Trigonal Tl4HfSnF12 from first principles

This crystal was derived from Tl4TiSnF12 (P-3m1; itself made from Tl2TiF6 by substitution) by replacing Ti by Hf.

The geometry is from LDA (420 eV cutoff) under symmetry constraints. Single-point runs followed with the hybrid HSEsol. Values from the machine-learned potential MACE-MPA-0 follow a separate relaxation.

Computing times, on virtual CPUs of a shared Intel Xeon (Granite Rapids) server
Method | k-points | One run
LDA | 7×7×4 | 1.8 min on 1 CPU
r2SCAN+rVV10 | 7×7×4 | 96 s on 1 CPU
HSEsol | 4×4×2 | 1.8 min on 6 CPUs
MACE-MPA-0 | n/a | under 1 s on 1 CPU
One run is the wall time to compute the 18-atom cell from scratch, at fixed geometry with those k-points, plus any analysis of its bands, orbitals and charges, which differs between methods.

The HSEsol k-mesh misses a band edge, which was reached by a step of 0.19 eV along the LDA bands. Spin-orbit coupling is left out of the properties listed below, though the crystal holds Tl.

The crystal is trigonal (P-3m1). Its primitive cell in POSCAR format:
Tl4HfSnF12
1.0
5.9033 0 0
-2.9516 5.1124 0
0 0 9.2944
F Hf Sn Tl
12 1 1 4
Direct
0.8382 0.1618 0.3816
0.8382 0.6764 0.3816
0.3236 0.1618 0.3816
0.1604 0.8396 0.1174
0.1604 0.3209 0.1174
0.6791 0.8396 0.1174
0.8396 0.1604 0.8826
0.8396 0.6791 0.8826
0.3209 0.1604 0.8826
0.1618 0.8382 0.6184
0.1618 0.3236 0.6184
0.6764 0.8382 0.6184
0 0 0.5
0 0 0
0.6667 0.3333 0.1561
0.3333 0.6667 0.3408
0.6667 0.3333 0.6592
0.3333 0.6667 0.8439

Property | Method and value
Band gap (eV) | LDA gives 4.08, HSEsol gives 5.33
Formation energy (eV/atom) | LDA gives −2.710
Volume per atom (Å³) | LDA gives 15.58, MACE-MPA-0 gives 18.48
Bulk modulus (GPa) | MACE-MPA-0 gives 24
Harmonic-mean electron mass (m_e) | LDA gives 0.689

In LDA the gap is indirect; the valence edge is mainly Tl s and F p.

At 0 K, MACE-MPA-0 finds a vibration that is very soft or unstable.